Crystal record: Sc8C2BiPb3 (Amm2)

Sc8C2BiPb3 was built from Sc4CSb2 (I4/mmm) by replacing Sb by Pb, then replacing 25% of the Pb by Bi in an ordered pattern.

How was it computed?
We optimised the atoms and lattice with plane-wave r2SCAN, keeping the symmetry. For comparison we relaxed it with the hybrid HSE06 and PBEsol.

Computing times, on virtual CPUs of a shared AMD EPYC server
Method | k-points | One run
r2SCAN | 5×5×5 | 2 min on 1 CPU
PBEsol | 5×5×5 | 80 s on 1 CPU
HSE06 | 5×5×5 | 1.9 min on 8 CPUs
One run is the wall time to compute the 14-atom cell from scratch, at fixed geometry with those k-points, plus any analysis of its bands, orbitals and charges, which differs between methods.

The formation energy's elemental references include diamond-cubic C. HSE06 tends to make a metal's bands too wide and its moments too large, so a GGA is often nearer to measurement. The density of states is a broadened average over interpolated bands, and can be 20% or more from the value at the Fermi level itself.

Where are the atoms?
data_Sc8C2BiPb3
_symmetry_space_group_name_H-M 'Amm2'
_symmetry_Int_Tables_number 38
_cell_length_a 6.349
_cell_length_b 6.349
_cell_length_c 15.05
_cell_angle_alpha 90
_cell_angle_beta 90
_cell_angle_gamma 90
loop_
_atom_site_label
_atom_site_fract_x
_atom_site_fract_y
_atom_site_fract_z
C1 0 0 0.0011
C2 0.5 0 0.5008
Sc1 0.2514 0.2511 0.4993
Sc2 0 0 0.8494
Sc3 0.5 0 0.3471
Sc4 0.5 0 0.652
Sc5 0 0 0.1523
Bi1 0 0 0.6463
Pb1 0.5 0 0.1459
Pb2 0.5 0 0.8536
Pb3 0 0 0.3545

What does the calculation predict?
Property | Method and value
Formation energy (eV/atom) | r2SCAN gives −0.830, HSE06 gives −0.806, PBEsol gives −0.711
Volume per atom (Å³) | r2SCAN gives 21.66, HSE06 gives 21.57, PBEsol gives 21.07
Density of states within 0.4 eV of E_F (states/eV per atom) | r2SCAN gives 0.50, HSE06 gives 0.42, PBEsol gives 0.51

It has no band gap in r2SCAN, and the states at the Fermi level are mainly Sc d. It has none in HSE06 either.

What is known of its stability?
At 0 K, the machine-learned potential PET-OMat-S finds no imaginary vibration in a supercell of 56 atoms. Its r2SCAN energy of mixing from Sc4CPb2 and Sc4CBi2 in the I4/mmm structure is −5 meV/atom.